Relaxed structures: SrAuP

Films of SrAuP with (11-20) faces were cut to different thicknesses. Each has the bulk's composition, and bare surfaces. Indices refer to the conventional cell of the ordered crystal (P-6m2). The in-plane lattice was held at the bulk's, and all atoms relaxed.

SrAuP (P-6m2), relaxed in r2SCAN (VASP):
{"group": "P-6m2", "cell": {"a": 4.303, "c": 4.35}, "sites": [["Au", "1d", "1/3", "2/3", 0.5], ["P", "1f", "2/3", "1/3", 0.5], ["Sr", "1a", 0, 0, 0]]}

SrAuP (P-6m2), relaxed in PBEsol (VASP):
{"group": "P-6m2", "cell": {"a": 4.258, "c": 4.322}, "sites": [["Au", "1d", "1/3", "2/3", 0.5], ["P", "1f", "2/3", "1/3", 0.5], ["Sr", "1a", 0, 0, 0]]}

The (11-20) surface of SrAuP (P-6m2), 4.3 Å film, relaxed in r2SCAN (VASP):
6
Lattice="4.35 0 0 0 7.4528 0 0 0 15.1283" pbc="T T F"
Sr 0 3.842 6.543
P 2.175 6.212 6.503
Au 2.175 1.125 6.677
Au 2.175 4.851 8.451
Sr 0 0.116 8.586
P 2.175 2.486 8.625

The (11-20) surface of SrAuP (P-6m2), 4.3 Å film, relaxed in PBEsol (VASP):
6
Lattice="4.3217 0 0 0 7.3748 0 0 0 15.1283" pbc="T T F"
P 2.161 6.149 6.497
Sr 0 3.788 6.56
Au 2.161 1.125 6.677
Au 2.161 4.812 8.452
Sr 0 0.1 8.568
P 2.161 2.462 8.631

The (11-20) surface of SrAuP (P-6m2), 6.4 Å film, relaxed in r2SCAN (VASP):
9
Lattice="4.35 0 0 0 7.4528 0 0 0 17.2567" pbc="T T F"
P 2.175 6.105 6.366
Sr 0 3.933 6.482
Au 2.175 1.013 6.818
P 2.175 2.675 8.628
Au 2.175 5.117 8.628
Sr 0 7.371 8.628
Au 2.175 1.013 10.439
Sr 0 3.933 10.774
P 2.175 6.105 10.891

The (11-20) surface of SrAuP (P-6m2), 6.4 Å film, relaxed in PBEsol (VASP):
9
Lattice="4.3217 0 0 0 7.3748 0 0 0 17.2567" pbc="T T F"
P 2.161 6.034 6.372
Sr 0 3.867 6.513
Au 2.161 1.01 6.817
P 2.161 2.652 8.628
Au 2.161 5.086 8.628
Sr 0 7.315 8.628
Au 2.161 1.01 10.44
Sr 0 3.867 10.744
P 2.161 6.034 10.885

The (11-20) surface of SrAuP (P-6m2), 8.5 Å film, relaxed in r2SCAN (VASP):
12
Lattice="4.35 0 0 0 7.4528 0 0 0 19.385" pbc="T T F"
P 2.175 6.07 6.441
Sr 0 3.912 6.493
Au 2.175 0.967 6.759
P 2.175 2.607 8.526
Au 2.175 5.088 8.706
Sr 0 7.44 8.676
Au 2.175 1.362 10.679
Sr 0 3.714 10.709
P 2.175 6.334 10.859
Au 2.175 4.693 12.626
Sr 0 0.185 12.892
P 2.175 2.344 12.944

The (11-20) surface of SrAuP (P-6m2), 8.5 Å film, relaxed in PBEsol (VASP):
12
Lattice="4.3217 0 0 0 7.3748 0 0 0 19.385" pbc="T T F"
Sr 0 3.854 6.526
P 2.161 6.002 6.459
Au 2.161 0.963 6.775
P 2.161 2.584 8.542
Au 2.161 5.037 8.71
Sr 0 7.371 8.686
Au 2.161 1.35 10.675
Sr 0 3.684 10.699
P 2.161 6.271 10.843
Au 2.161 4.651 12.61
Sr 0 0.167 12.859
P 2.161 2.315 12.926

The (11-20) surface of SrAuP (P-6m2), 10.6 Å film, relaxed in r2SCAN (VASP):
15
Lattice="4.35 0 0 0 7.4528 0 0 0 21.5133" pbc="T T F"
Sr 0 3.892 6.449
P 2.175 6.066 6.371
Au 2.175 0.967 6.751
P 2.175 2.586 8.571
Au 2.175 5.058 8.612
Sr 0 7.437 8.644
Au 2.175 1.298 10.757
Sr 0 3.785 10.757
P 2.175 6.253 10.757
P 2.175 2.586 12.942
Au 2.175 5.058 12.902
Sr 0 7.437 12.869
Au 2.175 0.967 14.762
Sr 0 3.892 15.064
P 2.175 6.066 15.142

The (11-20) surface of SrAuP (P-6m2), 10.6 Å film, relaxed in PBEsol (VASP):
15
Lattice="4.3217 0 0 0 7.3748 0 0 0 21.5133" pbc="T T F"
P 2.161 5.991 6.401
Sr 0 3.824 6.494
Au 2.161 0.962 6.77
P 2.161 2.558 8.595
Au 2.161 5.015 8.63
Sr 0 7.369 8.661
Au 2.161 1.297 10.757
Sr 0 3.756 10.757
P 2.161 6.194 10.757
P 2.161 2.558 12.918
Au 2.161 5.015 12.883
Sr 0 7.369 12.852
Au 2.161 0.962 14.744
Sr 0 3.824 15.019
P 2.161 5.991 15.113
